Crystal record: Ti4NiRh (P4/mmm)

This crystal was built from Ti4FeRh (P4/mmm) by replacing Fe by Ni.

r2SCAN: meta-GGA DFT (VASP), gave the structure
PBEsol: plane-wave DFT (VASP), relaxed for itself
SevenNet-0: machine-learned potential, relaxed for itself

Computing times, on virtual CPUs of a shared Intel Xeon server
Method | k-points | One run
r2SCAN (VASP) | 12×12×4 | 3.1 min on 6 CPUs
PBEsol (VASP) | 12×12×4 | 2.8 min on 1 CPU
SevenNet-0 | n/a | under 1 s on 1 CPU
One run is the wall time to compute the 6-atom cell from scratch, at fixed geometry with those k-points, plus any analysis of its bands, orbitals and charges, which differs between methods.

The properties listed below are for a state with no moment on Ni. Optical values are for the mean permittivity over polarisations, from direct transitions, broadened by 0.1 eV or more, and lack excitons, local fields and phonons. They have a k-mesh of their own (24×24×8), which can leave them a few per cent off. Free electrons have Gaussian fillings of 0.2 eV here, and an assumed damping of 0.1 eV. In tests on known metals, the reflectance of orange or red light was typically 5 points off, but up to 30 in coloured ones such as copper and gold. In tests on known crystals, the index and extinction at 193 nm were typically 0.1 off, and at times 0.6. The density of states is a broadened average over interpolated bands, and can be 20% or more from the value at the Fermi level itself.

The crystal is tetragonal (P4/mmm). Its primitive cell in POSCAR format:
Ti4NiRh
1.0
3.0302 0 0
0 3.0302 0
0 0 9.7348
Ti Ni Rh
4 1 1
Direct
0 0 0.3356
0 0 0.6644
0.5 0.5 0.1543
0.5 0.5 0.8457
0 0 0
0.5 0.5 0.5

At 0 K, SevenNet-0 finds no imaginary vibration in a supercell of 24 atoms.

Formation energy (eV/atom): r2SCAN gives −0.478, PBEsol gives −0.465, SevenNet-0 gives −0.508
Volume per atom (Å³): r2SCAN gives 14.90, PBEsol gives 14.49, SevenNet-0 gives 15.07
Reflectance at 589 nm (%): r2SCAN gives 61.5, PBEsol gives 64.2
Refractive index at 589 nm: r2SCAN gives 3.64, PBEsol gives 3.33
Extinction coefficient at 193 nm: r2SCAN gives 2.41, PBEsol gives 2.38
Bulk modulus (GPa): SevenNet-0 gives 172
Density of states at E_F (states/eV per atom): r2SCAN gives 0.65, PBEsol gives 0.68

It has no band gap in r2SCAN.